Relaxed structures: CsCuS

A uniaxial stress strained CsCuS along [010]. Positive strain is tensile. Indices refer to the conventional cell of the ordered crystal (Cmcm). The atoms and the rest of the lattice relaxed, so that the only stress is the imposed one.

CsCuS (Cmcm), -1.2% uniaxial strain along [010], relaxed in r2SCAN:
{"group": "Cmcm", "cell": {"a": 5.378, "b": 14.744, "c": 5.096}, "sites": [["Cs", "4c", 0, 0.3537, 0.75], ["Cu", "4a", 0, 0, 0], ["S", "4c", 0, 0.1169, 0.75]]}

CsCuS (Cmcm), -1.2% uniaxial strain along [010], relaxed in PBEsol:
{"group": "Cmcm", "cell": {"a": 5.293, "b": 14.521, "c": 5.051}, "sites": [["Cs", "4c", 0, 0.3542, 0.75], ["Cu", "4a", 0, 0, 0], ["S", "4c", 0, 0.1184, 0.75]]}

CsCuS (Cmcm), +1.2% uniaxial strain along [010], relaxed in r2SCAN:
{"group": "Cmcm", "cell": {"a": 5.318, "b": 15.103, "c": 5.066}, "sites": [["Cs", "4c", 0, 0.3516, 0.75], ["Cu", "4a", 0, 0, 0], ["S", "4c", 0, 0.1148, 0.75]]}

CsCuS (Cmcm), +1.2% uniaxial strain along [010], relaxed in PBEsol:
{"group": "Cmcm", "cell": {"a": 5.235, "b": 14.873, "c": 5.023}, "sites": [["Cs", "4c", 0, 0.3521, 0.75], ["Cu", "4a", 0, 0, 0], ["S", "4c", 0, 0.1164, 0.75]]}

CsCuS (Cmcm), +2.4% uniaxial strain along [010], relaxed in r2SCAN:
{"group": "Cmcm", "cell": {"a": 5.291, "b": 15.282, "c": 5.053}, "sites": [["Cs", "4c", 0, 0.3509, 0.75], ["Cu", "4a", 0, 0, 0], ["S", "4c", 0, 0.1138, 0.75]]}

CsCuS (Cmcm), +2.4% uniaxial strain along [010], relaxed in PBEsol:
{"group": "Cmcm", "cell": {"a": 5.207, "b": 15.05, "c": 5.011}, "sites": [["Cs", "4c", 0, 0.3515, 0.75], ["Cu", "4a", 0, 0, 0], ["S", "4c", 0, 0.1153, 0.75]]}

CsCuS (Cmcm), +2.4% uniaxial strain along [010], other dimensions held, relaxed in r2SCAN:
{"group": "Cmcm", "cell": {"a": 5.347, "b": 15.282, "c": 5.08}, "sites": [["Cs", "4c", 0, 0.3518, 0.75], ["Cu", "4a", 0, 0, 0], ["S", "4c", 0, 0.1136, 0.75]]}

CsCuS (Cmcm), +2.4% uniaxial strain along [010], other dimensions held, relaxed in PBEsol:
{"group": "Cmcm", "cell": {"a": 5.263, "b": 15.05, "c": 5.036}, "sites": [["Cs", "4c", 0, 0.3523, 0.75], ["Cu", "4a", 0, 0, 0], ["S", "4c", 0, 0.115, 0.75]]}
